Relaxed structures: MoReS3Te

In MoReS3Te, one Te atom in 4 was replaced by Se or Sb. All runs used one cell of 24 atoms, in which the atoms and the lattice relaxed.

MoReS3Te (P3m1), relaxed in PBE+D3(BJ) (GPAW):
{"group": "P3m1", "cell": {"a": 3.172, "c": 12.675}, "sites": [["Mo", "1c", "2/3", "1/3", 0.757], ["Re", "1a", 0, 0, 0.2265], ["S", "1a", 0, 0, 0.6337], ["S", "1a", 0, 0, 0.8801], ["S", "1c", "2/3", "1/3", 0.11], ["Te", "1c", "2/3", "1/3", 0.3928]]}

Se substituting for Te in MoReS3Te (P3m1), 1 in 4, relaxed in PBE+D3(BJ) (GPAW):
{"group": "P3m1", "cell": {"a": 6.327, "c": 12.682}, "sites": [["Mo", "1a", 0, 0, 0.758], ["Mo", "3d", 0.0008, 0.5004, 0.7574], ["Re", "1c", "2/3", "1/3", 0.2257], ["Re", "3d", 0.1819, 0.3638, 0.2302], ["S", "1a", 0, 0, 0.1208], ["S", "1c", "2/3", "1/3", 0.6349], ["S", "1c", "2/3", "1/3", 0.8805], ["S", "3d", 0.166, 0.3321, 0.634], ["S", "3d", 0.1668, 0.3335, 0.881], ["S", "3d", 0.5021, 0.0042, 0.1069], ["Se", "1a", 0, 0, 0.3568], ["Te", "3d", 0.501, 0.002, 0.3984]]}

Sb substituting for Te in MoReS3Te (P3m1), 1 in 4, relaxed in PBE+D3(BJ) (GPAW):
{"group": "P3m1", "cell": {"a": 6.368, "c": 12.589}, "sites": [["Mo", "1a", 0, 0, 0.7565], ["Mo", "3d", 0.0006, 0.5003, 0.7563], ["Re", "1c", "2/3", "1/3", 0.2271], ["Re", "3d", 0.1793, 0.3587, 0.2286], ["S", "1a", 0, 0, 0.1219], ["S", "1c", "2/3", "1/3", 0.6328], ["S", "1c", "2/3", "1/3", 0.8796], ["S", "3d", 0.1664, 0.3328, 0.6325], ["S", "3d", 0.1666, 0.3332, 0.88], ["S", "3d", 0.5025, 0.0049, 0.1072], ["Sb", "1a", 0, 0, 0.3852], ["Te", "3d", 0.5001, 0.0002, 0.3945]]}
